Relaxed structures: ZrO2

In ZrO2, every Zr atom was replaced by Si or Hf. Each began in the structure of ZrO2, and the atoms and the lattice relaxed within its symmetry.

HfO2 (I4/m), relaxed in PBEsol:
{"group": "I4/m", "cell": {"a": 9.207, "c": 3.974}, "sites": [["Hf", "8h", 0.0405, 0.7059, 0], ["O", "8h", 0.0082, 0.6471, 0.5], ["O", "8h", 0.1414, 0.1834, 0]]}
